Cubic TiCoCuZn from first principles

TiCoCuZn was modelled from TiCoNiZn (F-43m) by replacing Ni by Cu.

Method
Our DFT code relaxed the cell in r2SCAN, with our DFT code's soft PAW datasets, plane waves to 500 eV, Gaussian smearing of 0.1 eV. A copy was also relaxed with the hybrid HSE06 (our DFT code), PBEsol (our DFT code) and the machine-learned potential PET-OMat-S.

Computing times, on virtual CPUs of a shared AMD EPYC server
Method | k-points | One run
r2SCAN (our DFT code) | 11×11×11 | 52 s on 1 CPU
r2SCAN (VASP) | 11×11×11 | not given
PBEsol (our DFT code) | 11×11×11 | 38 s on 1 CPU
r2SCAN+SOC (VASP) | 11×11×11 | not given
MS2 (GPAW) | 11×11×11 | not given
HSE06 (our DFT code) | 9×9×9 | 36 s on 8 CPUs
HSEsol (our DFT code) | 9×9×9 | 51 s on 8 CPUs
RPA@PBEsol (VASP) | n/a | not given
PET-OMat-S | n/a | under 1 s on 1 CPU
PBEsol+DMFT (w2dynamics) | 18×18×18 | not given
One run is the wall time to compute the 4-atom cell from scratch, at fixed geometry with those k-points, plus any analysis of its bands, orbitals and charges, which differs between methods. The RPA's time for a cell covers about twenty starts of its program, on the primitive cell and several k-meshes, which count as one run. DMFT's k-points and times are for primitive cells, which can have fewer atoms, and one run covers its bands and all the iterations of its loop.

r2SCAN tends to overstate a metal's moments. The Fermi velocity is from interpolated bands, which at times puts it 10 to 20% too low. HSE06 tends to make a metal's bands too wide and its moments too large, so a GGA is often nearer to measurement. The density of states is a broadened average over interpolated bands, and can be 20% or more from the value at the Fermi level itself. The spins were started parallel, and another order may lie lower.

Structure
The crystal is cubic (F-43m). Its primitive cell in POSCAR format:
TiCoCuZn
1.0
0 2.9522 2.9522
2.9522 0 2.9522
2.9522 2.9522 0
Ti Co Cu Zn
1 1 1 1
Direct
0 0 0
0.75 0.75 0.75
0.25 0.25 0.25
0.5 0.5 0.5

Properties
Property | r2SCAN | HSE06 | PBEsol | PET-OMat-S
Formation energy (eV/atom) | −0.207 | −0.259 | −0.207 | −0.185
Spin moment per atom (μB) | 0.39 | 0.44 | 0.05 | n/a
Volume per atom (Å³) | 12.86 | 13.32 | 12.36 | 12.93
Bulk modulus (GPa) | 148 | 134 | 170 | 144
Density of states at E_F (states/eV per atom) | 0.50 | 0.27 | 0.88 | n/a
Shear modulus (GPa) | 69 | 75 | 50 | 36
Debye temperature from elasticity (K) | 428 | 445 | 363 | 314
Highest phonon at Γ (cm⁻¹) | n/a | 276 | 267 | 250
Mean Fermi velocity (10⁵ m/s) | 3.5 | n/a | 2.9 | n/a

It has no band gap in r2SCAN. It has none in HSE06 or HSEsol either. Dynamical mean-field theory (PBEsol+DMFT in w2dynamics; U = 7.3 eV and J = 0.88 eV on Co d; U = 3.7 eV and J = 0.57 eV on Ti d) describes the paramagnet at 600 K. Such results depend on U and J. The paramagnet is a Fermi liquid. It has a mass enhancement of 1.6 and no large unscreened d moment.

Stability
At 0 K, PBEsol finds no imaginary vibration at the zone centre. The RPA's numerical error is about 5 meV per atom in a crystal with a clear gap and 15 in one without (40 in a magnetic metal), or at times three times that, so it doesn't resolve smaller differences. Its formation energies count from magnetic elements whose own energies can be 0.1 to 0.2 eV per atom off. In RPA@PBEsol (VASP), at the r2SCAN geometry and so with some strain energy, this crystal's formation energy from the elements is −0.176 eV/atom.